Computed properties of BaSr2Ti3O9 (P-3m1)

The starting structure is that of SrTiO3 (Pm-3m), with 1/3 of the Sr replaced by Ba in one ordered arrangement.

Structure relaxed by PBEsol in our DFT code. Also run on that structure: the hybrid HSE06 (VASP) and local-orbital LDA+U (SIESTA; U = 3.5 eV on Ti 3d). Relaxed separately: the machine-learned potential MACE-MPA-0+D3(BJ).

Computing times, on virtual CPUs of a shared Intel Xeon (Granite Rapids) server
Method | k-points | One run
PBEsol (our DFT code) | 5×5×4 | 19 s on 1 CPU
LDA+U (SIESTA) | 5×5×4 | not given
r2SCAN (our DFT code) | 5×5×4 | 26 s on 1 CPU
HSE06 (VASP) | 3×3×2 | not given
MACE-MPA-0+D3(BJ) | n/a | under 1 s on 1 CPU
One run is the wall time to compute the 15-atom cell from scratch, at fixed geometry with those k-points, plus any analysis of its bands, orbitals and charges, which differs between methods.

Trigonal, P-3m1 (No. 164), with a = 5.543 Å, c = 6.782 Å
O 6i (0.3361, 0.1681, 0.163), 3f (0, 1/2, 1/2)
Ti 2d (2/3, 1/3, 0.332), 1a (0, 0, 0)
Sr 2d (1/3, 2/3, 0.165)
Ba 1b (0, 0, 1/2)

Ti has 6 O at 1.96 Å.

At 0 K, PBEsol finds it unstable, with imaginary vibration at the zone centre (down to 114i cm⁻¹).

Property | Method and value
Band gap (eV) | PBEsol gives 1.83, HSE06 gives 3.24, LDA+U gives 2.19
Formation energy (eV/atom) | PBEsol gives −3.242, MACE-MPA-0+D3(BJ) gives −3.361
Volume per atom (Å³) | PBEsol gives 12.03, MACE-MPA-0+D3(BJ) gives 12.31
Bulk modulus (GPa) | PBEsol gives 184, MACE-MPA-0+D3(BJ) gives 180
Harmonic-mean electron mass (m_e) | PBEsol gives 0.550, LDA+U gives 0.603
Shear modulus (GPa) | PBEsol gives 116, MACE-MPA-0+D3(BJ) gives 113
Debye temperature from elasticity (K) | PBEsol gives 661, MACE-MPA-0+D3(BJ) gives 653

In PBEsol the gap is indirect; the valence edge is mainly O p; the conduction edge is mainly Ti d.